Hexagonal Ti3C2Cr from first principles

This crystal was modelled from Ti3C2Si (P63/mmc) by replacing Si by Cr.

Method
Structure relaxed by PBEsol in the program VASP. Also run on that structure: r2SCAN (VASP). Relaxed separately: the machine-learned potential PET-OMat-S.

Computing times, on virtual CPUs of a shared server
Method | k-points | One run
PBEsol (VASP) | 12×12×2 | 4.2 min on 4 CPUs
r2SCAN (VASP) | 12×12×2 | 19 min on 8 CPUs
PET-OMat-S | n/a | under 1 s on 1 CPU
One run is the wall time to compute the 12-atom cell from scratch, at fixed geometry with those k-points, plus any analysis of its bands, orbitals and charges, which differs between methods.

The density of states is a broadened average over interpolated bands, and can be 20% or more from the value at the Fermi level itself. The formation energy's elemental references include diamond-cubic C. The spins were started parallel, and another order may lie lower.

Structure
Hexagonal, P63/mmc (No. 194), with a = 3.000 Å, c = 18.098 Å
C 4f (1/3, 2/3, 0.0708)
Cr 2b (0, 0, 1/4)
Ti 4f (2/3, 1/3, 0.1337), 2a (0, 0, 0)

Properties
Property | PBEsol | PET-OMat-S | r2SCAN
Formation energy (eV/atom) | −0.491 | −0.500 | n/a
Spin moment per atom (μB) | 0.33 | n/a | 0.32
Volume per atom (Å³) | 11.76 | 12.09 | n/a
Bulk modulus (GPa) | n/a | 214 | n/a
Density of states within 0.4 eV of E_F (states/eV per atom) | 0.57 | n/a | 0.42

It has no band gap in PBEsol, and the states at the Fermi level are mainly Ti d and Cr d.

Stability
At 0 K, PET-OMat-S finds no imaginary vibration in a supercell of 48 atoms.